Relaxed structures: KNaPH

In KNaPH, every K atom was replaced by Rb or Cs. Each began in the structure of KNaPH, and the atoms and the lattice relaxed within its symmetry.

KNaPH (P3m1), relaxed in LDA (GPAW):
{"group": "P3m1", "cell": {"a": 4.861, "c": 4.08}, "sites": [["H", "1a", 0, 0, 0.1536], ["K", "1b", "1/3", "2/3", 0.0091], ["Na", "1c", "2/3", "1/3", 0.5194], ["P", "1a", 0, 0, 0.5117]]}

KNaPH (P3m1), relaxed in WC (SIESTA):
{"group": "P3m1", "cell": {"a": 4.966, "c": 4.2}, "sites": [["H", "1a", 0, 0, 0.1593], ["K", "1b", "1/3", "2/3", 0.0065], ["Na", "1c", "2/3", "1/3", 0.5159], ["P", "1a", 0, 0, 0.512]]}

RbNaPH (P3m1), relaxed in PBEsol (Quantum ESPRESSO):
{"group": "P3m1", "cell": {"a": 5.017, "c": 4.406}, "sites": [["H", "1a", 0, 0, 0.1754], ["Na", "1c", "2/3", "1/3", 0.5099], ["P", "1a", 0, 0, 0.5065], ["Rb", "1b", "1/3", "2/3", 0.002]]}

RbNaPH (P3m1), relaxed in LDA (GPAW):
{"group": "P3m1", "cell": {"a": 4.933, "c": 4.271}, "sites": [["H", "1a", 0, 0, 0.1661], ["Na", "1c", "2/3", "1/3", 0.5137], ["P", "1a", 0, 0, 0.5076], ["Rb", "1b", "1/3", "2/3", 0.0063]]}

RbNaPH (P3m1), relaxed in HSE06 (VASP):
{"group": "P3m1", "cell": {"a": 5.041, "c": 4.571}, "sites": [["H", "1a", 0, 0, 0.1886], ["Na", "1c", "2/3", "1/3", 0.5059], ["P", "1a", 0, 0, 0.5035], ["Rb", "1b", "1/3", "2/3", 0.9957]]}

RbNaPH (P3m1), relaxed in WC (SIESTA):
{"group": "P3m1", "cell": {"a": 5.033, "c": 4.398}, "sites": [["H", "1a", 0, 0, 0.1713], ["Na", "1c", "2/3", "1/3", 0.5107], ["P", "1a", 0, 0, 0.5079], ["Rb", "1b", "1/3", "2/3", 0.0038]]}

CsNaPH (P3m1), relaxed in LDA (GPAW):
{"group": "P3m1", "cell": {"a": 5.002, "c": 4.569}, "sites": [["Cs", "1b", "1/3", "2/3", 0.0002], ["H", "1a", 0, 0, 0.1845], ["Na", "1c", "2/3", "1/3", 0.5061], ["P", "1a", 0, 0, 0.5029]]}

CsNaPH (P3m1), relaxed in WC (SIESTA):
{"group": "P3m1", "cell": {"a": 5.089, "c": 4.682}, "sites": [["Cs", "1b", "1/3", "2/3", 0.9984], ["H", "1a", 0, 0, 0.1884], ["Na", "1c", "2/3", "1/3", 0.503], ["P", "1a", 0, 0, 0.5039]]}

RbNaPH (P3m1), held on the lattice of KNaPH, relaxed in r2SCAN (VASP):
{"group": "P3m1", "cell": {"a": 4.961, "c": 4.314}, "sites": [["H", "1a", 0, 0, 0.1717], ["Na", "1c", "2/3", "1/3", 0.5136], ["P", "1a", 0, 0, 0.5042], ["Rb", "1b", "1/3", "2/3", 0.0041]]}

RbNaPH (P3m1), held on the lattice of KNaPH, relaxed in PBEsol (Quantum ESPRESSO):
{"group": "P3m1", "cell": {"a": 4.944, "c": 4.191}, "sites": [["H", "1a", 0, 0, 0.16], ["Na", "1c", "2/3", "1/3", 0.5172], ["P", "1a", 0, 0, 0.508], ["Rb", "1b", "1/3", "2/3", 0.0086]]}

RbNaPH (P3m1), held on the lattice of KNaPH, relaxed in LDA (GPAW):
{"group": "P3m1", "cell": {"a": 4.861, "c": 4.08}, "sites": [["H", "1a", 0, 0, 0.1519], ["Na", "1c", "2/3", "1/3", 0.5208], ["P", "1a", 0, 0, 0.5093], ["Rb", "1b", "1/3", "2/3", 0.0117]]}

RbNaPH (P3m1), held on the lattice of KNaPH, relaxed in HSE06 (VASP):
{"group": "P3m1", "cell": {"a": 4.974, "c": 4.336}, "sites": [["H", "1a", 0, 0, 0.1731], ["Na", "1c", "2/3", "1/3", 0.513], ["P", "1a", 0, 0, 0.5046], ["Rb", "1b", "1/3", "2/3", 0.003]]}

RbNaPH (P3m1), held on the lattice of KNaPH, relaxed in WC (SIESTA):
{"group": "P3m1", "cell": {"a": 4.966, "c": 4.2}, "sites": [["H", "1a", 0, 0, 0.1575], ["Na", "1c", "2/3", "1/3", 0.5172], ["P", "1a", 0, 0, 0.5096], ["Rb", "1b", "1/3", "2/3", 0.0094]]}
